Relaxed structures: ScAlO3

In ScAlO3, every Sc atom was replaced by Ti or Ga. Each began in the structure of ScAlO3, and the atoms and the lattice relaxed within its symmetry.

ScAlO3 (Pnma), relaxed in r2SCAN (VASP):
{"group": "Pnma", "cell": {"a": 5.231, "b": 7.206, "c": 4.937}, "sites": [["Al", "4a", 0, 0, 0], ["O", "4c", 0.0433, 0.75, 0.119], ["O", "8d", 0.195, 0.5607, 0.6916], ["Sc", "4c", 0.0695, 0.25, 0.4789]]}

TiAlO3 (Pnma), spin-polarized, relaxed in PBEsol (VASP):
{"group": "Pnma", "cell": {"a": 5.149, "b": 7.229, "c": 4.816}, "sites": [["Al", "4a", 0, 0, 0], ["O", "4c", 0.0569, 0.75, 0.1385], ["O", "8d", 0.1951, 0.5698, 0.6909], ["Ti", "4c", 0.0766, 0.25, 0.4683]]}

GaAlO3 (Pnma), unstable to distortion according to a learned potential, relaxed in r2SCAN (VASP):
{"group": "Pnma", "cell": {"a": 4.958, "b": 7.327, "c": 4.852}, "sites": [["Al", "4a", 0, 0, 0], ["Ga", "4c", 0.0412, 0.25, 0.4907], ["O", "4c", 0.0817, 0.75, 0.129], ["O", "8d", 0.183, 0.5696, 0.6777]]}

GaAlO3 (Pnma), held on the lattice of ScAlO3, relaxed in r2SCAN (VASP):
{"group": "Pnma", "cell": {"a": 5.231, "b": 7.206, "c": 4.938}, "sites": [["Al", "4a", 0, 0, 0], ["Ga", "4c", 0.0363, 0.25, 0.4989], ["O", "4c", 0.0807, 0.75, 0.1265], ["O", "8d", 0.178, 0.5659, 0.6751]]}

GaAlO3 (Pnma), held on the lattice of ScAlO3, relaxed in PBEsol (VASP):
{"group": "Pnma", "cell": {"a": 5.226, "b": 7.209, "c": 4.925}, "sites": [["Al", "4a", 0, 0, 0], ["Ga", "4c", 0.038, 0.25, 0.4971], ["O", "4c", 0.0807, 0.75, 0.1274], ["O", "8d", 0.1786, 0.5664, 0.6755]]}
